Relaxed structures: CsAgBr2Cl

One point defect at a time was put into CsAgBr2Cl: Br-on-Cl antisite; Br-on-Ag antisite (4-fold site). The perfect cell has 30 atoms. Its lattice was held, and the atoms relaxed.

A neutral Br-on-Cl antisite in CsAgBr2Cl (I4/mmm), 30-atom cell, relaxed in r2SCAN (VASP):
30
Lattice="-7.6272 0 0 0 -7.6272 0 -3.8136 3.8136 16.0264" pbc="T T T"
Cl -3.814 -3.814 2.419
Cs -7.627 -3.814 2.652
Cs -3.814 0 2.652
Br -7.627 0 2.862
Br -5.643 -5.643 5.352
Br -1.984 -5.643 5.352
Ag -3.814 -3.814 5.365
Br -5.643 -1.984 5.352
Br -1.984 -1.984 5.352
Ag -7.627 0 5.414
Cl -7.627 0 7.843
Cs -7.627 -3.814 8.03
Cs -3.814 0 8.03
Cl -3.814 -3.814 8.261
Ag -3.814 -3.814 10.691
Br -9.459 -1.832 10.699
Br -5.796 -1.832 10.699
Ag -7.627 0 10.705
Br -9.459 1.832 10.699
Br -5.796 1.832 10.699
Cl -3.814 -3.814 13.124
Cs -7.627 -3.814 13.35
Cs -3.814 0 13.35
Cl -7.627 0 13.58
Ag -3.814 -3.814 15.951
Br -9.603 -1.976 15.995
Br -5.652 -1.976 15.995
Ag -7.627 0 16.012
Br -9.603 1.976 15.995
Br -5.652 1.976 15.995

A neutral Br-on-Cl antisite in CsAgBr2Cl (I4/mmm), 30-atom cell, relaxed in PBEsol (VASP):
30
Lattice="-7.5271 0 0 0 -7.5271 0 -3.7635 3.7635 15.6883" pbc="T T T"
Cl -3.764 -3.764 2.403
Cs -7.527 -3.764 2.597
Cs -3.764 0 2.597
Br -7.527 0 2.765
Br -5.584 -5.584 5.232
Br -1.943 -5.584 5.232
Ag -3.764 -3.764 5.249
Br -5.584 -1.943 5.232
Br -1.943 -1.943 5.232
Ag -7.527 0 5.303
Cl -7.527 0 7.716
Cs -7.527 -3.764 7.857
Cs -3.764 0 7.857
Cl -3.764 -3.764 8.051
Ag -3.764 -3.764 10.465
Br -9.349 -1.822 10.475
Br -5.705 -1.822 10.475
Ag -7.527 0 10.488
Br -9.349 1.822 10.475
Br -5.705 1.822 10.475
Cl -3.764 -3.764 12.884
Cs -7.527 -3.764 13.072
Cs -3.764 0 13.072
Cl -7.527 0 13.259
Ag -3.764 -3.764 15.604
Br -9.462 -1.935 15.663
Br -5.592 -1.935 15.663
Ag -7.527 0 15.674
Br -9.462 1.935 15.663
Br -5.592 1.935 15.663

A neutral Br-on-Ag antisite (4-fold site) in CsAgBr2Cl (I4/mmm), 30-atom cell, spin-polarized, relaxed in r2SCAN (VASP):
{"group": "I4/mmm", "cell": {"a": 7.627, "c": 32.053}, "sites": [["Ag", "2b", 0, 0, 0.5], ["Ag", "4e", 0, 0, 0.1706], ["Ag", "4e", 0, 0, 0.3325], ["Br", "2a", 0, 0, 0], ["Br", "8h", 0.2429, 0.2429, 0], ["Br", "16m", 0.2385, 0.2385, 0.3325], ["Cl", "4e", 0, 0, 0.0969], ["Cl", "4e", 0, 0, 0.245], ["Cl", "4e", 0, 0, 0.4246], ["Cs", "4d", 0, 0.5, 0.25], ["Cs", "8g", 0, 0.5, 0.0862]]}

A neutral Br-on-Ag antisite (4-fold site) in CsAgBr2Cl (I4/mmm), 30-atom cell, spin-polarized, relaxed in PBEsol (VASP):
{"group": "I4/mmm", "cell": {"a": 7.527, "c": 31.377}, "sites": [["Ag", "2b", 0, 0, 0.5], ["Ag", "4e", 0, 0, 0.1707], ["Ag", "4e", 0, 0, 0.3328], ["Br", "2a", 0, 0, 0], ["Br", "8h", 0.2452, 0.2452, 0], ["Br", "16m", 0.2407, 0.2407, 0.3325], ["Cl", "4e", 0, 0, 0.0961], ["Cl", "4e", 0, 0, 0.246], ["Cl", "4e", 0, 0, 0.4233], ["Cs", "4d", 0, 0.5, 0.25], ["Cs", "8g", 0, 0.5, 0.0865]]}
